Relaxed structures: ScZnGaAl

In ScZnGaAl, one Sc atom in 8 was replaced by Ti, Hf or Ta. All runs used one cell of 32 atoms, in which the atoms and the lattice relaxed.

ScZnGaAl (Pmmm), relaxed in HSE06:
{"group": "Pmmm", "cell": {"a": 4.049, "b": 4.05, "c": 4.115}, "sites": [["Al", "1g", 0, 0.5, 0.5], ["Ga", "1f", 0.5, 0.5, 0], ["Sc", "1a", 0, 0, 0], ["Zn", "1d", 0.5, 0, 0.5]]}

Ti substituting for Sc in ScZnGaAl (Pmmm), 1 in 8, relaxed in r2SCAN:
{"group": "Fmmm", "cell": {"a": 8.142, "b": 16.016, "c": 16.037}, "sites": [["Al", "16j", 0.25, 0.25, 0.1248], ["Al", "16n", 0.245, 0, 0.1229], ["Ga", "16m", 0, 0.1236, 0.1232], ["Ga", "16m", 0, 0.125, 0.3753], ["Sc", "4b", 0, 0, 0.5], ["Sc", "8c", 0, 0.25, 0.25], ["Sc", "8h", 0, 0.2489, 0.5], ["Sc", "8i", 0, 0, 0.2519], ["Ti", "4a", 0, 0, 0], ["Zn", "16k", 0.25, 0.1246, 0.25], ["Zn", "16o", 0.2463, 0.1241, 0]]}

Ti substituting for Sc in ScZnGaAl (Pmmm), 1 in 8, relaxed in PBEsol:
{"group": "Fmmm", "cell": {"a": 8.101, "b": 15.924, "c": 15.927}, "sites": [["Al", "16j", 0.25, 0.25, 0.1248], ["Al", "16n", 0.2455, 0, 0.1231], ["Ga", "16m", 0, 0.1237, 0.1232], ["Ga", "16m", 0, 0.1249, 0.3753], ["Sc", "4b", 0, 0, 0.5], ["Sc", "8c", 0, 0.25, 0.25], ["Sc", "8h", 0, 0.2489, 0.5], ["Sc", "8i", 0, 0, 0.2517], ["Ti", "4a", 0, 0, 0], ["Zn", "16k", 0.25, 0.1245, 0.25], ["Zn", "16o", 0.2464, 0.1241, 0]]}

Ti substituting for Sc in ScZnGaAl (Pmmm), 1 in 8, relaxed in HSE06:
{"group": "Fmmm", "cell": {"a": 8.178, "b": 16.121, "c": 16.135}, "sites": [["Al", "16k", 0.25, 0.1248, 0.25], ["Al", "16o", 0.2443, 0.1227, 0], ["Ga", "16m", 0, 0.123, 0.1234], ["Ga", "16m", 0, 0.1246, 0.3749], ["Sc", "4b", 0, 0, 0.5], ["Sc", "8c", 0, 0.25, 0.25], ["Sc", "8h", 0, 0.2477, 0.5], ["Sc", "8i", 0, 0, 0.2511], ["Ti", "4a", 0, 0, 0], ["Zn", "16j", 0.25, 0.25, 0.1246], ["Zn", "16n", 0.2463, 0, 0.1241]]}

Hf substituting for Sc in ScZnGaAl (Pmmm), 1 in 8, relaxed in r2SCAN:
{"group": "Fmmm", "cell": {"a": 8.167, "b": 16.066, "c": 16.102}, "sites": [["Al", "16j", 0.25, 0.25, 0.125], ["Al", "16n", 0.2493, 0, 0.1248], ["Ga", "16m", 0, 0.1252, 0.3752], ["Ga", "16m", 0, 0.1252, 0.1251], ["Hf", "4a", 0, 0, 0], ["Sc", "4b", 0, 0, 0.5], ["Sc", "8c", 0, 0.25, 0.25], ["Sc", "8h", 0, 0.25, 0], ["Sc", "8i", 0, 0, 0.2508], ["Zn", "16k", 0.25, 0.1249, 0.25], ["Zn", "16o", 0.2495, 0.1255, 0.5]]}

Hf substituting for Sc in ScZnGaAl (Pmmm), 1 in 8, relaxed in PBEsol:
{"group": "Fmmm", "cell": {"a": 8.127, "b": 15.971, "c": 15.994}, "sites": [["Al", "16j", 0.25, 0.25, 0.1251], ["Al", "16n", 0.2497, 0, 0.1249], ["Ga", "16m", 0, 0.1252, 0.3752], ["Ga", "16m", 0, 0.1252, 0.1252], ["Hf", "4a", 0, 0, 0], ["Sc", "4b", 0, 0, 0.5], ["Sc", "8c", 0, 0.25, 0.25], ["Sc", "8h", 0, 0.25, 0], ["Sc", "8i", 0, 0, 0.2507], ["Zn", "16k", 0.25, 0.1249, 0.25], ["Zn", "16o", 0.2494, 0.1254, 0.5]]}

Hf substituting for Sc in ScZnGaAl (Pmmm), 1 in 8, relaxed in HSE06:
{"group": "Fmmm", "cell": {"a": 8.208, "b": 16.184, "c": 16.195}, "sites": [["Al", "16k", 0.25, 0.125, 0.25], ["Al", "16o", 0.2491, 0.1248, 0], ["Ga", "16m", 0, 0.1248, 0.3748], ["Ga", "16m", 0, 0.125, 0.1251], ["Hf", "4a", 0, 0, 0], ["Sc", "4b", 0, 0, 0.5], ["Sc", "8c", 0, 0.25, 0.25], ["Sc", "8h", 0, 0.249, 0.5], ["Sc", "8i", 0, 0, 0.25], ["Zn", "16j", 0.25, 0.25, 0.1249], ["Zn", "16n", 0.2495, 0, 0.3745]]}

Ta substituting for Sc in ScZnGaAl (Pmmm), 1 in 8, relaxed in r2SCAN:
{"group": "Fmmm", "cell": {"a": 8.136, "b": 16.008, "c": 16.043}, "sites": [["Al", "16j", 0.25, 0.25, 0.1251], ["Al", "16n", 0.2456, 0, 0.1234], ["Ga", "16m", 0, 0.1243, 0.124], ["Ga", "16m", 0, 0.1252, 0.3752], ["Sc", "4b", 0, 0, 0.5], ["Sc", "8c", 0, 0.25, 0.25], ["Sc", "8h", 0, 0.2491, 0.5], ["Sc", "8i", 0, 0, 0.2521], ["Ta", "4a", 0, 0, 0], ["Zn", "16k", 0.25, 0.1246, 0.25], ["Zn", "16o", 0.2478, 0.125, 0]]}

Ta substituting for Sc in ScZnGaAl (Pmmm), 1 in 8, relaxed in PBEsol:
{"group": "Fmmm", "cell": {"a": 8.097, "b": 15.917, "c": 15.938}, "sites": [["Al", "16j", 0.25, 0.25, 0.1251], ["Al", "16n", 0.2463, 0, 0.1236], ["Ga", "16m", 0, 0.1245, 0.1241], ["Ga", "16m", 0, 0.1252, 0.3752], ["Sc", "4b", 0, 0, 0.5], ["Sc", "8c", 0, 0.25, 0.25], ["Sc", "8h", 0, 0.2492, 0.5], ["Sc", "8i", 0, 0, 0.2519], ["Ta", "4a", 0, 0, 0], ["Zn", "16k", 0.25, 0.1246, 0.25], ["Zn", "16o", 0.2482, 0.125, 0]]}

Ta substituting for Sc in ScZnGaAl (Pmmm), 1 in 8, relaxed in HSE06:
{"group": "Fmmm", "cell": {"a": 8.175, "b": 16.122, "c": 16.126}, "sites": [["Al", "16k", 0.25, 0.1251, 0.25], ["Al", "16o", 0.2452, 0.1233, 0], ["Ga", "16m", 0, 0.1238, 0.1241], ["Ga", "16m", 0, 0.1247, 0.3748], ["Sc", "4b", 0, 0, 0.5], ["Sc", "8c", 0, 0.25, 0.25], ["Sc", "8h", 0, 0.2476, 0.5], ["Sc", "8i", 0, 0, 0.2511], ["Ta", "4a", 0, 0, 0], ["Zn", "16j", 0.25, 0.25, 0.1246], ["Zn", "16n", 0.2475, 0, 0.125]]}
